Relaxed structures: MnFeNi6

Hydrostatic pressure was applied to MnFeNi6. The atoms and the lattice relaxed at each pressure.

MnFeNi6 (P4/mmm), at 2.5 GPa, spin-polarized, relaxed in PBEsol (VASP):
{"group": "P4/mmm", "cell": {"a": 3.483, "c": 13.973}, "sites": [["Fe", "2g", 0, 0, 0.3752], ["Mn", "2g", 0, 0, 0.1252], ["Ni", "2e", 0, 0.5, 0.5], ["Ni", "2f", 0, 0.5, 0], ["Ni", "2h", 0.5, 0.5, 0.1264], ["Ni", "2h", 0.5, 0.5, 0.3763], ["Ni", "4i", 0, 0.5, 0.2528]]}

MnFeNi6 (P4/mmm), at 5 GPa, spin-polarized, relaxed in PBEsol (VASP):
{"group": "P4/mmm", "cell": {"a": 3.47, "c": 13.92}, "sites": [["Fe", "2g", 0, 0, 0.3752], ["Mn", "2g", 0, 0, 0.1252], ["Ni", "2e", 0, 0.5, 0.5], ["Ni", "2f", 0, 0.5, 0], ["Ni", "2h", 0.5, 0.5, 0.1263], ["Ni", "2h", 0.5, 0.5, 0.3762], ["Ni", "4i", 0, 0.5, 0.2527]]}

MnFeNi6 (P4/mmm), at 10 GPa, spin-polarized, relaxed in PBEsol (VASP):
{"group": "P4/mmm", "cell": {"a": 3.447, "c": 13.82}, "sites": [["Fe", "2g", 0, 0, 0.3752], ["Mn", "2g", 0, 0, 0.125], ["Ni", "2e", 0, 0.5, 0.5], ["Ni", "2f", 0, 0.5, 0], ["Ni", "2h", 0.5, 0.5, 0.1262], ["Ni", "2h", 0.5, 0.5, 0.3761], ["Ni", "4i", 0, 0.5, 0.2524]]}
